Relaxed structures: Ga8Se3S5

One point defect at a time was put into Ga8Se3S5: Ga vacancy (site 1 of 8); Se vacancy (site 1 of 3); S-on-Se antisite (site 1 of 3). The perfect cell has 32 atoms. Its lattice was held, and the atoms relaxed.

A neutral Ga vacancy (site 1 of 8) in Ga8Se3S5 (P1), 32-atom cell, spin-polarized, relaxed in r2SCAN+D3(BJ):
31
Lattice="-1.2043 -3.6456 6.1947 1.2044 -3.6453 -6.1945 14.8918 -1.8231 6.1062" pbc="T T T"
S 2.531 -3.647 -3.782
Ga 3.346 -3.649 -1.574
Ga 5.743 -3.646 -0.904
S 1.939 -5.396 -0.652
S 1.937 -1.904 -0.652
S 9.739 -3.644 -0.267
S 6.196 -5.586 0.095
Ga 10.551 -5.469 0.939
Ga 12.939 -5.467 1.426
Ga 2.701 -5.549 1.64
Ga 2.697 -1.748 1.641
Ga 5.146 -5.392 2.049
Ga 5.143 -1.899 2.049
S 1.35 -3.65 2.304
Se 8.975 -5.461 2.8
Se 8.976 -1.826 2.8
S 5.743 -7.292 3.283
S 5.446 -3.645 3.405
Se 13.731 -5.468 3.722
Ga 9.942 -7.29 4.08
Ga 9.947 -3.644 4.087
Ga 12.339 -7.282 4.532
Ga 1.183 -3.651 4.507
Ga 12.343 -3.654 4.533
S 8.533 -3.645 5.926
S 4.969 -5.341 6.28
Se 13.134 -7.294 6.824
Se 13.134 -3.641 6.826
Ga 9.348 -5.465 7.134
Ga 11.743 -5.469 7.61
Se 12.52 -5.467 9.917

A neutral Ga vacancy (site 1 of 8) in Ga8Se3S5 (P1), 32-atom cell, spin-polarized, relaxed in rVV10:
31
Lattice="-1.2293 -3.7239 6.3296 1.2286 -3.7238 -6.3297 14.8735 -1.8603 6.1766" pbc="T T T"
S 2.5 -3.723 -3.879
Ga 3.336 -3.719 -1.622
Ga 5.793 -3.728 -0.929
S 1.869 -5.497 -0.68
S 1.872 -1.94 -0.682
S 9.714 -3.719 -0.319
S 6.221 -5.724 0.069
Ga 10.533 -5.586 0.913
Ga 12.968 -5.584 1.41
Ga 2.668 -5.663 1.665
Ga 2.672 -1.781 1.664
Ga 5.171 -5.502 2.073
Ga 5.173 -1.957 2.072
S 1.272 -3.721 2.336
Se 8.922 -5.575 2.815
Se 8.928 -1.863 2.816
S 5.764 -7.454 3.332
S 5.51 -3.731 3.457
Se 13.782 -5.584 3.755
Ga 9.914 -7.443 4.122
Ga 9.917 -3.721 4.132
Ga 12.358 -7.431 4.589
Ga 1.027 -3.718 4.578
Ga 12.361 -3.737 4.591
S 8.477 -3.721 6.009
S 5.014 -5.469 6.408
Se 13.172 -7.452 6.929
Se 13.173 -3.716 6.931
Ga 9.307 -5.58 7.243
Ga 11.753 -5.584 7.723
Se 12.536 -5.584 10.086

A neutral Se vacancy (site 1 of 3) in Ga8Se3S5 (P1), 32-atom cell, relaxed in r2SCAN+D3(BJ):
31
Lattice="-1.2043 -3.6456 6.1947 1.2044 -3.6453 -6.1945 14.8918 -1.8231 6.1062" pbc="T T T"
S 2.449 -3.66 -3.821
Ga 3.066 -3.652 -1.555
Ga 5.462 -3.651 -1.088
S 1.853 -5.476 -0.719
S 1.845 -1.83 -0.713
S 9.815 -3.638 -0.236
S 6.277 -5.475 0.142
Ga 10.611 -5.493 0.947
Ga 13.036 -5.626 1.361
Ga 2.463 -5.477 1.544
Ga 2.479 -1.83 1.545
Ga 4.858 -5.477 2.011
Ga 4.87 -1.83 2.01
S 1.247 -3.647 2.375
Se 9.065 -5.461 2.84
Se 9.067 -1.816 2.84
S 5.68 -7.297 3.242
S 5.678 -3.655 3.241
Se 13.748 -5.445 3.738
Ga 10.042 -7.284 4.125
Ga 10 -3.639 4.159
Ga 12.423 -7.285 4.563
Ga 1.863 -3.654 4.642
Ga 12.381 -3.639 4.781
Ga 4.259 -3.655 5.108
S 8.5 -3.638 5.941
S 5.083 -5.477 6.336
Se 13.155 -7.282 6.864
Ga 9.41 -5.429 7.142
Ga 11.836 -5.284 7.548
Se 12.542 -5.478 9.93

A neutral Se vacancy (site 1 of 3) in Ga8Se3S5 (P1), 32-atom cell, relaxed in rVV10:
31
Lattice="-1.2293 -3.7239 6.3296 1.2286 -3.7238 -6.3297 14.8735 -1.8603 6.1766" pbc="T T T"
S 2.424 -3.736 -3.916
Ga 3.052 -3.725 -1.601
Ga 5.493 -3.725 -1.125
S 1.818 -5.589 -0.746
S 1.808 -1.865 -0.738
S 9.774 -3.719 -0.296
S 6.319 -5.589 0.132
Ga 10.578 -5.61 0.918
Ga 13.057 -5.74 1.347
Ga 2.433 -5.59 1.566
Ga 2.452 -1.865 1.567
Ga 4.873 -5.591 2.042
Ga 4.887 -1.865 2.04
S 1.198 -3.719 2.415
Se 9 -5.587 2.854
Se 9.001 -1.854 2.855
S 5.711 -7.45 3.298
S 5.707 -3.73 3.297
Se 13.798 -5.567 3.771
Ga 10.014 -7.446 4.168
Ga 9.954 -3.721 4.196
Ga 12.444 -7.447 4.617
Ga 1.824 -3.728 4.731
Ga 12.393 -3.722 4.819
Ga 4.265 -3.73 5.207
S 8.437 -3.719 6.023
S 5.102 -5.591 6.46
Se 13.19 -7.441 6.968
Ga 9.359 -5.555 7.252
Ga 11.844 -5.389 7.658
Se 12.567 -5.599 10.097

A neutral S-on-Se antisite (site 1 of 3) in Ga8Se3S5 (P1), 32-atom cell, relaxed in r2SCAN+D3(BJ):
32
Lattice="-1.2043 -3.6456 6.1947 1.2044 -3.6453 -6.1945 14.8918 -1.8231 6.1062" pbc="T T T"
S 2.47 -3.648 -3.809
Ga 3.088 -3.645 -1.545
Ga 5.48 -3.646 -1.078
S 1.871 -5.47 -0.711
S 1.864 -1.825 -0.711
S 9.784 -3.644 -0.241
S 6.299 -5.47 0.15
Ga 10.613 -5.47 0.962
Ga 13 -5.489 1.436
Ga 2.485 -5.47 1.553
Ga 2.485 -1.824 1.551
Ga 4.878 -5.47 2.017
Ga 4.878 -1.824 2.016
S 1.267 -3.646 2.386
Se 9.036 -5.465 2.828
Se 9.036 -1.823 2.828
S 5.693 -7.293 3.249
S 5.692 -3.647 3.249
Se 13.767 -5.468 3.746
Ga 10.002 -7.289 4.115
Ga 10.005 -3.644 4.119
Ga 12.388 -7.29 4.555
Ga 12.391 -3.644 4.582
Ga 1.883 -3.649 4.65
Ga 4.276 -3.649 5.117
S 8.57 -3.644 5.95
S 5.098 -5.471 6.345
Se 13.176 -7.29 6.847
S 13.028 -3.644 6.82
Ga 9.408 -5.463 7.157
Ga 11.795 -5.445 7.63
Se 12.562 -5.465 9.94

A neutral S-on-Se antisite (site 1 of 3) in Ga8Se3S5 (P1), 32-atom cell, relaxed in rVV10:
32
Lattice="-1.2293 -3.7239 6.3296 1.2286 -3.7238 -6.3297 14.8735 -1.8603 6.1766" pbc="T T T"
S 2.446 -3.726 -3.905
Ga 3.074 -3.722 -1.593
Ga 5.511 -3.724 -1.117
S 1.837 -5.587 -0.74
S 1.827 -1.863 -0.74
S 9.747 -3.72 -0.292
S 6.341 -5.588 0.136
Ga 10.589 -5.587 0.936
Ga 13.02 -5.606 1.418
Ga 2.458 -5.586 1.572
Ga 2.456 -1.862 1.569
Ga 4.894 -5.587 2.045
Ga 4.893 -1.863 2.043
S 1.218 -3.723 2.424
Se 8.976 -5.58 2.843
Se 8.976 -1.86 2.843
S 5.721 -7.45 3.302
S 5.72 -3.726 3.302
Se 13.806 -5.586 3.779
Ga 9.964 -7.445 4.158
Ga 9.969 -3.721 4.163
Ga 12.395 -7.446 4.606
Ga 12.399 -3.722 4.634
Ga 1.845 -3.727 4.737
Ga 4.282 -3.727 5.213
S 8.508 -3.72 6.033
S 5.116 -5.588 6.466
Se 13.204 -7.445 6.947
S 13.044 -3.721 6.919
Ga 9.359 -5.579 7.265
Ga 11.791 -5.561 7.747
Se 12.577 -5.581 10.108
